Relaxed structures: In2Ga2S5Se

A uniaxial stress strained In2Ga2S5Se along [100]. Positive strain is tensile. Indices refer to the conventional cell of the ordered crystal (C2). On the hexagonal axes of the simpler crystal in which S and Se aren't told apart, [100] is of the type <10-10>. The atoms and the rest of the lattice relaxed, so that the only stress is the imposed one.

In2Ga2S5Se (C2), -1.5% uniaxial strain along [100], relaxed in HSE06:
{"group": "C2", "cell": {"a": 10.997, "b": 6.483, "c": 6.885, "beta": 123.07}, "sites": [["Ga", "4c", 0.1002, 0.2453, 0.8177], ["In", "4c", 0.1091, 0.7597, 0.3118], ["S", "2a", 0, 0.4297, 0], ["S", "4c", 0.1417, 0.1065, 0.5019], ["S", "4c", 0.1581, 0.9051, 0.9975], ["Se", "2b", 0, 0.5368, 0.5]]}

In2Ga2S5Se (C2), -1.5% uniaxial strain along [100], relaxed in PBEsol:
{"group": "C2", "cell": {"a": 10.985, "b": 6.462, "c": 6.863, "beta": 123.12}, "sites": [["Ga", "4c", 0.1005, 0.2453, 0.8172], ["In", "4c", 0.1091, 0.7592, 0.3108], ["S", "2a", 0, 0.4309, 0], ["S", "4c", 0.141, 0.1069, 0.5026], ["S", "4c", 0.1581, 0.9052, 0.9972], ["Se", "2b", 0, 0.536, 0.5]]}

In2Ga2S5Se (C2), -1.5% uniaxial strain along [100], relaxed in r2SCAN:
{"group": "C2", "cell": {"a": 11.019, "b": 6.489, "c": 6.905, "beta": 123.03}, "sites": [["Ga", "4c", 0.0993, 0.2455, 0.8148], ["In", "4c", 0.1082, 0.7592, 0.3087], ["S", "2a", 0, 0.4287, 0], ["S", "4c", 0.1423, 0.1057, 0.5018], ["S", "4c", 0.1587, 0.9061, 0.9974], ["Se", "2b", 0, 0.5383, 0.5]]}

In2Ga2S5Se (C2), -3% uniaxial strain along [100], relaxed in HSE06:
{"group": "C2", "cell": {"a": 10.83, "b": 6.538, "c": 6.87, "beta": 122.65}, "sites": [["Ga", "4c", 0.0989, 0.2439, 0.8172], ["In", "4c", 0.1072, 0.7623, 0.3118], ["S", "2a", 0, 0.428, 0], ["S", "4c", 0.1425, 0.1068, 0.5031], ["S", "4c", 0.1585, 0.905, 0.9985], ["Se", "2b", 0, 0.536, 0.5]]}

In2Ga2S5Se (C2), -3% uniaxial strain along [100], relaxed in PBEsol:
{"group": "C2", "cell": {"a": 10.818, "b": 6.514, "c": 6.85, "beta": 122.69}, "sites": [["Ga", "4c", 0.0992, 0.244, 0.8166], ["In", "4c", 0.1071, 0.7613, 0.3104], ["S", "2a", 0, 0.43, 0], ["S", "4c", 0.1419, 0.1067, 0.5037], ["S", "4c", 0.1586, 0.9056, 0.9981], ["Se", "2b", 0, 0.5346, 0.5]]}

In2Ga2S5Se (C2), -3% uniaxial strain along [100], relaxed in r2SCAN:
{"group": "C2", "cell": {"a": 10.851, "b": 6.542, "c": 6.889, "beta": 122.58}, "sites": [["Ga", "4c", 0.0981, 0.2444, 0.8143], ["In", "4c", 0.1064, 0.7615, 0.3085], ["S", "2a", 0, 0.4272, 0], ["S", "4c", 0.143, 0.1059, 0.5026], ["S", "4c", 0.1592, 0.9059, 0.9981], ["Se", "2b", 0, 0.5374, 0.5]]}

In2Ga2S5Se (C2), -4.5% uniaxial strain along [100], relaxed in HSE06:
{"group": "C2", "cell": {"a": 10.663, "b": 6.594, "c": 6.854, "beta": 122.17}, "sites": [["Ga", "4c", 0.0977, 0.2423, 0.8166], ["In", "4c", 0.1053, 0.7649, 0.3118], ["S", "2a", 0, 0.426, 0], ["S", "4c", 0.1435, 0.1071, 0.5044], ["S", "4c", 0.159, 0.905, 0.9994], ["Se", "2b", 0, 0.5353, 0.5]]}

In2Ga2S5Se (C2), -4.5% uniaxial strain along [100], relaxed in PBEsol:
{"group": "C2", "cell": {"a": 10.651, "b": 6.566, "c": 6.835, "beta": 122.21}, "sites": [["Ga", "4c", 0.0979, 0.2426, 0.8159], ["In", "4c", 0.1051, 0.7636, 0.3101], ["S", "2a", 0, 0.4289, 0], ["S", "4c", 0.143, 0.1066, 0.5049], ["S", "4c", 0.1593, 0.9061, 0.9993], ["Se", "2b", 0, 0.5332, 0.5]]}

In2Ga2S5Se (C2), -4.5% uniaxial strain along [100], relaxed in r2SCAN:
{"group": "C2", "cell": {"a": 10.683, "b": 6.594, "c": 6.873, "beta": 122.1}, "sites": [["Ga", "4c", 0.097, 0.243, 0.8137], ["In", "4c", 0.1045, 0.7639, 0.3083], ["S", "2a", 0, 0.4255, 0], ["S", "4c", 0.144, 0.1061, 0.5036], ["S", "4c", 0.1598, 0.9059, 0.999], ["Se", "2b", 0, 0.5365, 0.5]]}

In2Ga2S5Se (C2), -4.5% uniaxial strain along [100], other dimensions held, relaxed in HSE06:
{"group": "C2", "cell": {"a": 10.663, "b": 6.428, "c": 6.806, "beta": 122.26}, "sites": [["Ga", "4c", 0.0991, 0.244, 0.8157], ["In", "4c", 0.1066, 0.7613, 0.3091], ["S", "2a", 0, 0.4292, 0], ["S", "4c", 0.1426, 0.106, 0.5028], ["S", "4c", 0.1592, 0.9062, 0.9979], ["Se", "2b", 0, 0.5358, 0.5]]}

In2Ga2S5Se (C2), -4.5% uniaxial strain along [100], other dimensions held, relaxed in PBEsol:
{"group": "C2", "cell": {"a": 10.651, "b": 6.407, "c": 6.786, "beta": 122.32}, "sites": [["Ga", "4c", 0.0993, 0.244, 0.8156], ["In", "4c", 0.1066, 0.7609, 0.3085], ["S", "2a", 0, 0.4307, 0], ["S", "4c", 0.1421, 0.106, 0.5036], ["S", "4c", 0.1594, 0.9065, 0.9978], ["Se", "2b", 0, 0.5346, 0.5]]}

In2Ga2S5Se (C2), -4.5% uniaxial strain along [100], other dimensions held, relaxed in r2SCAN:
{"group": "C2", "cell": {"a": 10.683, "b": 6.436, "c": 6.829, "beta": 122.25}, "sites": [["Ga", "4c", 0.0982, 0.2444, 0.8128], ["In", "4c", 0.1057, 0.7607, 0.306], ["S", "2a", 0, 0.428, 0], ["S", "4c", 0.1433, 0.1051, 0.5026], ["S", "4c", 0.16, 0.9072, 0.9978], ["Se", "2b", 0, 0.5374, 0.5]]}
